Computed properties of Nb3Ta2Mo2 (R-3m)

Nb3Ta2Mo2 was built from Nb3W2Mo2 (R-3m) by replacing W by Ru, then replacing Ru by Ta.

Method
r2SCAN: meta-GGA DFT, gave the structure
HSE06: hybrid DFT, relaxed for itself
PBEsol: plane-wave DFT, relaxed for itself
PET-OMAD-S: machine-learned potential, relaxed for itself

Computing times, on virtual CPUs of a shared AMD EPYC server
Method | k-points | One run
r2SCAN | 11×11×11 | 97 s on 1 CPU
PBEsol | 11×11×11 | 54 s on 1 CPU
r2SCAN+SOC | 11×11×11 | 2 min on 2 CPUs
HSE06 | 9×9×9 | 44 s on 12 CPUs
PET-OMAD-S | n/a | under 1 s on 1 CPU
One run is the wall time to compute the 7-atom cell from scratch, at fixed geometry with those k-points, plus any analysis of its bands, orbitals and charges, which differs between methods.

HSE06 tends to make a metal's bands too wide and its moments too large, so a GGA is often nearer to measurement. The density of states is a broadened average over interpolated bands, and can be 20% or more from the value at the Fermi level itself.

Structure
The crystal is trigonal, R-3m (No. 166, hexagonal axes), with a = 4.608 Å, c = 19.671 Å. Its sites are Nb 3a (0, 0, 0), 6c (0, 0, 0.1469); Mo 6c (0, 0, 0.2853); Ta 6c (0, 0, 0.4247).

Stability
At 0 K, PBEsol finds no imaginary vibration at the zone centre.

Properties
Property | Method and value
Formation energy (eV/atom) | r2SCAN gives −0.107, HSE06 gives −0.119, PBEsol gives −0.104, PET-OMAD-S gives −0.097
Volume per atom (Å³) | r2SCAN gives 17.22, HSE06 gives 17.08, PBEsol gives 16.82, PET-OMAD-S gives 16.85
Bulk modulus (GPa) | r2SCAN gives 207, HSE06 gives 213, PBEsol gives 215, PET-OMAD-S gives 183
Density of states at E_F (states/eV per atom) | r2SCAN gives 0.95, HSE06 gives 0.80, PBEsol gives 0.95
Shear modulus (GPa) | r2SCAN gives 50, HSE06 gives 38, PBEsol gives 55, PET-OMAD-S gives 48
Debye temperature from elasticity (K) | r2SCAN gives 272, HSE06 gives 239, PBEsol gives 285, PET-OMAD-S gives 265
Highest phonon at Γ (cm⁻¹) | PBEsol gives 230, PET-OMAD-S gives 216

It has no band gap in r2SCAN, and the states at the Fermi level are mainly Nb d, Ta d and Mo d. It has none in HSE06 either.